Relaxed structures: HfZr2CN2

One point defect at a time was put into HfZr2CN2: Zr vacancy; Hf-on-Zr antisite. The perfect cell has 24 atoms. Its lattice was held, and the atoms relaxed.

A neutral Zr vacancy in HfZr2CN2 (P-3m1), 24-atom cell, relaxed in PBEsol (VASP):
{"group": "P3m1", "cell": {"a": 6.476, "c": 7.925}, "sites": [["C", "1b", "1/3", "2/3", 0.0008], ["C", "3d", 0.3431, 0.1716, 0.9943], ["Hf", "1b", "1/3", "2/3", 0.5057], ["Hf", "3d", 0.3263, 0.1631, 0.4905], ["N", "1a", 0, 0, 0.6536], ["N", "1c", "2/3", "1/3", 0.3419], ["N", "3d", 0.1732, 0.3465, 0.3551], ["N", "3d", 0.5018, 0.0037, 0.6556], ["Zr", "1c", "2/3", "1/3", 0.8306], ["Zr", "3d", 0.1638, 0.3276, 0.8424], ["Zr", "3d", 0.5007, 0.0014, 0.1629]]}

A neutral Hf-on-Zr antisite in HfZr2CN2 (P-3m1), 24-atom cell, relaxed in PBEsol (VASP):
{"group": "P3m1", "cell": {"a": 6.476, "c": 7.925}, "sites": [["C", "1b", "1/3", "2/3", 0.0001], ["C", "3d", 0.3313, 0.1656, 0.0017], ["Hf", "1a", 0, 0, 0.1644], ["Hf", "1b", "1/3", "2/3", 0.4996], ["Hf", "3d", 0.3335, 0.1668, 0.5003], ["N", "1a", 0, 0, 0.6552], ["N", "1c", "2/3", "1/3", 0.3449], ["N", "3d", 0.0004, 0.5002, 0.655], ["N", "3d", 0.1647, 0.3295, 0.3431], ["Zr", "1c", "2/3", "1/3", 0.8355], ["Zr", "3d", 0.1668, 0.3336, 0.8351], ["Zr", "3d", 0.5, 0, 0.165]]}
